Relaxed structures: Na2Pd3

In Na2Pd3, a fraction x of the Pd atoms was replaced by Ni. Every composition used one cell of 10 atoms with 6 of these sites, and the atoms and the lattice relaxed.

Na2Pd3 (C2/m), relaxed in PBEsol (our DFT code):
{"group": "C2/m", "cell": {"a": 6.769, "b": 8.849, "c": 4.433, "beta": 130.91}, "sites": [["Na", "4g", 0, 0.2987, 0], ["Pd", "2c", 0, 0, 0.5], ["Pd", "4i", 0.244, 0.5, 0.7443]]}

Na2Pd3 (C2/m), relaxed in SOGGA (VASP):
{"group": "C2/m", "cell": {"a": 6.741, "b": 8.825, "c": 4.413, "beta": 130.89}, "sites": [["Na", "4g", 0, 0.2983, 0], ["Pd", "2c", 0, 0, 0.5], ["Pd", "4i", 0.2438, 0.5, 0.7442]]}

Na2Pd3 (C2/m), relaxed in r2SCAN (our DFT code):
{"group": "C2/m", "cell": {"a": 6.816, "b": 8.797, "c": 4.468, "beta": 130.92}, "sites": [["Na", "4g", 0, 0.2995, 0], ["Pd", "2c", 0, 0, 0.5], ["Pd", "4i", 0.2442, 0.5, 0.744]]}

Na2NiPd2 (C2/m), spin-polarized, relaxed in PBEsol (our DFT code):
{"group": "C2/m", "cell": {"a": 6.584, "b": 9.045, "c": 4.068, "beta": 128.13}, "sites": [["Na", "4g", 0, 0.2939, 0], ["Ni", "2c", 0, 0, 0.5], ["Pd", "4i", 0.2452, 0.5, 0.7453]]}

Na2NiPd2 (C2/m), spin-polarized, relaxed in SOGGA (VASP):
{"group": "C2/m", "cell": {"a": 6.558, "b": 9.023, "c": 4.055, "beta": 128.17}, "sites": [["Na", "4g", 0, 0.2935, 0], ["Ni", "2c", 0, 0, 0.5], ["Pd", "4i", 0.245, 0.5, 0.7451]]}

Na4Ni3Pd3 (Cm), spin-polarized, relaxed in SOGGA (VASP):
{"group": "Cm", "cell": {"a": 6.437, "b": 9.057, "c": 6.436, "beta": 102.16}, "sites": [["Na", "4b", 0.001, 0.2066, 0.5008], ["Na", "4b", 0.4979, 0.2057, 0.0001], ["Ni", "2a", 0.2427, 0, 0.2515], ["Ni", "2a", 0.2475, 0.5, 0.7585], ["Ni", "2a", 0.3782, 0.5, 0.1226], ["Pd", "2a", 0.1234, 0, 0.8757], ["Pd", "2a", 0.1374, 0.5, 0.3636], ["Pd", "2a", 0.3731, 0, 0.6262]]}

Na4Ni3Pd3 (Cm), spin-polarized, relaxed in r2SCAN (our DFT code) (doubtful):
{"group": "Cm", "cell": {"a": 6.525, "b": 9.106, "c": 6.532, "beta": 103.81}, "sites": [["Na", "4b", 0.0018, 0.2066, 0.502], ["Na", "4b", 0.4972, 0.2053, 0.9992], ["Ni", "2a", 0.2395, 0, 0.2504], ["Ni", "2a", 0.2483, 0.5, 0.7621], ["Ni", "2a", 0.3774, 0.5, 0.1229], ["Pd", "2a", 0.1261, 0, 0.8728], ["Pd", "2a", 0.1385, 0.5, 0.3626], ["Pd", "2a", 0.3723, 0, 0.6269]]}

Na4Ni3Pd3 (Cm), spin-polarized, relaxed in HSE06 (our DFT code) (doubtful):
{"group": "Cm", "cell": {"a": 6.757, "b": 8.957, "c": 6.734, "beta": 102.55}, "sites": [["Na", "4b", 0.0015, 0.2027, 0.5021], ["Na", "4b", 0.4966, 0.1992, 0.9992], ["Ni", "2a", 0.2465, 0.5, 0.7526], ["Ni", "2a", 0.2505, 0, 0.2497], ["Ni", "2a", 0.3783, 0.5, 0.1256], ["Pd", "2a", 0.1209, 0, 0.8775], ["Pd", "2a", 0.1372, 0.5, 0.3651], ["Pd", "2a", 0.3704, 0, 0.6269]]}

Na4Ni5Pd (Cm), spin-polarized, relaxed in SOGGA (VASP):
{"group": "Cm", "cell": {"a": 6.166, "b": 9.14, "c": 6.168, "beta": 99.3}, "sites": [["Na", "4b", 0.0003, 0.206, 0.5016], ["Na", "4b", 0.498, 0.2064, 0.0002], ["Ni", "2a", 0.1284, 0, 0.8717], ["Ni", "2a", 0.2428, 0, 0.2514], ["Ni", "2a", 0.2484, 0.5, 0.7572], ["Ni", "2a", 0.3688, 0, 0.6311], ["Ni", "2a", 0.3821, 0.5, 0.1176], ["Pd", "2a", 0.1328, 0.5, 0.3672]]}

Na4Ni5Pd (Cm), spin-polarized, relaxed in r2SCAN (our DFT code) (doubtful):
{"group": "Cm", "cell": {"a": 6.205, "b": 9.355, "c": 6.216, "beta": 99.83}, "sites": [["Na", "4b", 0.001, 0.205, 0.5022], ["Na", "4b", 0.4971, 0.2043, 0.9998], ["Ni", "2a", 0.1311, 0, 0.8689], ["Ni", "2a", 0.242, 0, 0.2509], ["Ni", "2a", 0.2487, 0.5, 0.7583], ["Ni", "2a", 0.3665, 0, 0.6326], ["Ni", "2a", 0.3809, 0.5, 0.1188], ["Pd", "2a", 0.1347, 0.5, 0.3665]]}

Na4Ni5Pd (Cm), spin-polarized, relaxed in HISS (our DFT code) (doubtful):
{"group": "Cm", "cell": {"a": 6.661, "b": 9.282, "c": 6.655, "beta": 99.19}, "sites": [["Na", "4b", 0.0041, 0.3064, 0.0042], ["Na", "4b", 0.4967, 0.3004, 0.495], ["Ni", "2a", 0.1232, 0, 0.8762], ["Ni", "2a", 0.2482, 0, 0.2514], ["Ni", "2a", 0.2483, 0.5, 0.7521], ["Ni", "2a", 0.37, 0, 0.6286], ["Ni", "2a", 0.3803, 0.5, 0.121], ["Pd", "2a", 0.1282, 0.5, 0.3723]]}

Na2Ni3 (C2/m), spin-polarized, relaxed in PBEsol (our DFT code):
{"group": "C2/m", "cell": {"a": 6.044, "b": 9.214, "c": 3.958, "beta": 130.88}, "sites": [["Na", "4g", 0, 0.2942, 0], ["Ni", "2c", 0, 0, 0.5], ["Ni", "4i", 0.2447, 0.5, 0.7449]]}

Na2Ni3 (C2/m), spin-polarized, relaxed in SOGGA (VASP):
{"group": "C2/m", "cell": {"a": 6.03, "b": 9.177, "c": 3.948, "beta": 130.84}, "sites": [["Na", "4g", 0, 0.2937, 0], ["Ni", "2c", 0, 0, 0.5], ["Ni", "4i", 0.2448, 0.5, 0.7451]]}

Na2Ni3 (C2/m), spin-polarized, relaxed in HISS (our DFT code) (doubtful):
{"group": "C2/m", "cell": {"a": 6.521, "b": 9.539, "c": 4.171, "beta": 129.75}, "sites": [["Na", "4g", 0, 0.3034, 0], ["Ni", "2c", 0, 0, 0.5], ["Ni", "4i", 0.2434, 0, 0.2435]]}
